Relaxed structures: BaSi2

One point defect at a time was put into BaSi2: Si vacancy; Ba vacancy; Ag interstitial. The perfect cell has 48 atoms. Its lattice was held, and the atoms relaxed.

A neutral Si vacancy in BaSi2 (P4332), 48-atom cell, relaxed in r2SCAN:
{"group": "R3", "cell": {"a": 19.064, "c": 11.674}, "sites": [["Ba", "3a", 0, 0, 0.1744], ["Ba", "9b", 0.0006, 0.1248, 0.6155], ["Ba", "9b", 0.0415, 0.2056, 0.9587], ["Ba", "9b", 0.0437, 0.7102, 0.9606], ["Ba", "9b", 0.164, 0.4578, 0.9571], ["Ba", "9b", 0.1664, 0.8311, 0.4579], ["Si", "3a", 0, 0, 0.8293], ["Si", "9b", 0.0243, 0.8823, 0.3881], ["Si", "9b", 0.0281, 0.3042, 0.7195], ["Si", "9b", 0.0288, 0.8049, 0.7213], ["Si", "9b", 0.0549, 0.3626, 0.1911], ["Si", "9b", 0.0564, 0.859, 0.1972], ["Si", "9b", 0.136, 0.6937, 0.1952], ["Si", "9b", 0.1384, 0.1112, 0.8578], ["Si", "9b", 0.1661, 0.3346, 0.1664], ["Si", "9b", 0.1671, 0.8321, 0.7506], ["Si", "9b", 0.1912, 0.1376, 0.0556]]}

A neutral Si vacancy in BaSi2 (P4332), 48-atom cell, relaxed in PBEsol:
{"group": "R3", "cell": {"a": 18.839, "c": 11.536}, "sites": [["Ba", "3a", 0, 0, 0.172], ["Ba", "9b", 0.0003, 0.1246, 0.6165], ["Ba", "9b", 0.0417, 0.2056, 0.9588], ["Ba", "9b", 0.0435, 0.7099, 0.9602], ["Ba", "9b", 0.1635, 0.4572, 0.9567], ["Ba", "9b", 0.1658, 0.8313, 0.4579], ["Si", "3a", 0, 0, 0.829], ["Si", "9b", 0.0242, 0.8855, 0.3887], ["Si", "9b", 0.0277, 0.3031, 0.7202], ["Si", "9b", 0.0283, 0.804, 0.7216], ["Si", "9b", 0.0553, 0.3637, 0.1906], ["Si", "9b", 0.0566, 0.86, 0.1976], ["Si", "9b", 0.1356, 0.693, 0.1939], ["Si", "9b", 0.1392, 0.1108, 0.8574], ["Si", "9b", 0.166, 0.3346, 0.1652], ["Si", "9b", 0.167, 0.8318, 0.752], ["Si", "9b", 0.1906, 0.1368, 0.0562]]}

A neutral Ba vacancy in BaSi2 (P4332), 48-atom cell, relaxed in r2SCAN:
{"group": "R32", "cell": {"a": 19.064, "c": 11.674}, "sites": [["Ba", "9d", 0, 0.4986, 0], ["Ba", "9e", 0, 0.1249, 0.5], ["Ba", "9e", 0, 0.6255, 0.5], ["Ba", "18f", 0.0424, 0.2033, 0.8374], ["Si", "6c", 0, 0, 0.2911], ["Si", "18f", 0.0002, 0.5013, 0.7081], ["Si", "18f", 0.0267, 0.8055, 0.5976], ["Si", "18f", 0.027, 0.3892, 0.2643], ["Si", "18f", 0.0288, 0.8899, 0.2644], ["Si", "18f", 0.0544, 0.861, 0.0701]]}

A neutral Ba vacancy in BaSi2 (P4332), 48-atom cell, relaxed in PBEsol:
{"group": "R32", "cell": {"a": 18.839, "c": 11.536}, "sites": [["Ba", "9d", 0, 0.4985, 0], ["Ba", "9e", 0, 0.1251, 0.5], ["Ba", "9e", 0, 0.6255, 0.5], ["Ba", "18f", 0.0428, 0.2037, 0.8368], ["Si", "6c", 0, 0, 0.2934], ["Si", "18f", 0.0004, 0.5015, 0.7068], ["Si", "18f", 0.0263, 0.8045, 0.598], ["Si", "18f", 0.0278, 0.3897, 0.2647], ["Si", "18f", 0.0298, 0.8904, 0.2654], ["Si", "18f", 0.0549, 0.8623, 0.0698]]}

A neutral Ag interstitial in BaSi2 (P4332), 48-atom cell, relaxed in r2SCAN:
49
Lattice="6.7401 6.7401 6.7401 -6.7401 6.7401 -6.7401 -6.7401 -6.7401 6.7401" pbc="T T T"
Ba -7.584 4.259 -4.165
Ba -4.337 5.781 -2.451
Si -1.193 5.682 -1.164
Ba -9.293 2.545 -0.863
Ba -2.518 2.545 -0.84
Si -6.235 3.901 -0.533
Ba -2.588 9.452 -0.394
Si -2.797 -0.546 0.56
Si -2.848 6.225 0.552
Ba -12.607 0.846 0.825
Ba -5.76 0.885 0.776
Ba 0.803 7.67 0.803
Si -4.512 4.513 1.109
Si -8.683 0.805 1.853
Si -2.206 1.134 2.238
Si -2.253 7.853 2.315
Ba -0.85 4.254 2.449
Ba -7.696 4.15 2.493
Ba -7.618 -2.507 2.58
Ag 2.332 3.135 2.619
Si -3.887 2.836 2.78
Si 2.795 9.548 2.799
Si -9.607 1.669 3.711
Si -0.548 7.304 3.92
Si -0.543 0.593 3.964
Si -7.403 0.729 3.996
Ba -4.214 -0.773 4.237
Ba -4.256 5.881 4.161
Ba 2.517 5.935 4.186
Si -5.565 2.286 4.444
Si 1.116 8.99 4.487
Si 1.083 2.228 4.602
Si -1.087 5.568 5.501
Si -1.132 -1.116 5.6
Ba -2.495 2.586 5.857
Si -6.246 -2.733 6.08
Si -6.219 3.936 6.131
Si 0.552 3.95 6.245
Si -2.813 5.987 7.132
Si -2.802 -0.434 7.21
Si -4.548 -2.013 7.587
Ba 0.799 0.848 7.597
Si -4.542 4.455 7.827
Si 2.162 4.58 7.97
Si -2.264 1.162 8.955
Si 2.781 2.839 9.592
Si -0.6 0.554 10.649
Si 1.093 2.238 11.235
Si -1.147 -1.111 12.327

A neutral Ag interstitial in BaSi2 (P4332), 48-atom cell, relaxed in PBEsol:
49
Lattice="6.6605 6.6605 6.6605 -6.6605 6.6605 -6.6605 -6.6605 -6.6605 6.6605" pbc="T T T"
Ba -7.49 4.218 -4.119
Si -2.918 8.112 -2.726
Ba -4.375 5.59 -2.366
Si -1.203 5.635 -1.191
Ba -9.194 2.539 -0.908
Ba -2.506 2.514 -0.827
Si -6.204 3.824 -0.487
Ba -2.491 9.419 -0.306
Si -2.794 -0.52 0.547
Si -2.814 6.178 0.533
Ba -12.491 0.818 0.775
Ba -5.773 0.854 0.802
Si -4.479 4.483 1.1
Si -8.74 0.983 1.863
Si -2.173 1.131 2.21
Si -2.225 7.762 2.293
Ba -0.78 4.173 2.442
Ba -7.566 -2.429 2.52
Ba -7.581 4.097 2.506
Si -3.82 2.824 2.738
Si 2.759 9.426 2.772
Si -0.49 0.599 3.888
Si -7.234 0.711 3.872
Si -0.526 7.196 3.862
Ba -4.199 5.822 4.107
Ba 2.476 5.796 4.112
Ba -4.184 -0.765 4.184
Si -5.48 2.284 4.398
Si 1.188 2.222 4.473
Si 1.101 8.86 4.458
Si -1.092 5.497 5.439
Si -1.124 -1.094 5.514
Ba -2.469 2.547 5.783
Si -6.198 -2.706 6.005
Si -6.12 3.921 6.077
Si 0.551 3.872 6.146
Si -2.791 5.998 7.042
Si -2.777 -0.439 7.13
Ba -5.879 0.917 7.439
Si -4.529 -1.993 7.538
Ba 0.798 0.859 7.489
Si -4.473 4.444 7.767
Si 2.108 4.547 7.872
Si -2.232 1.151 8.846
Ag -4.086 -3.745 9.101
Si 2.755 2.828 9.465
Si -0.577 0.553 10.504
Si 1.081 2.228 11.088
Si -1.144 -1.086 12.17
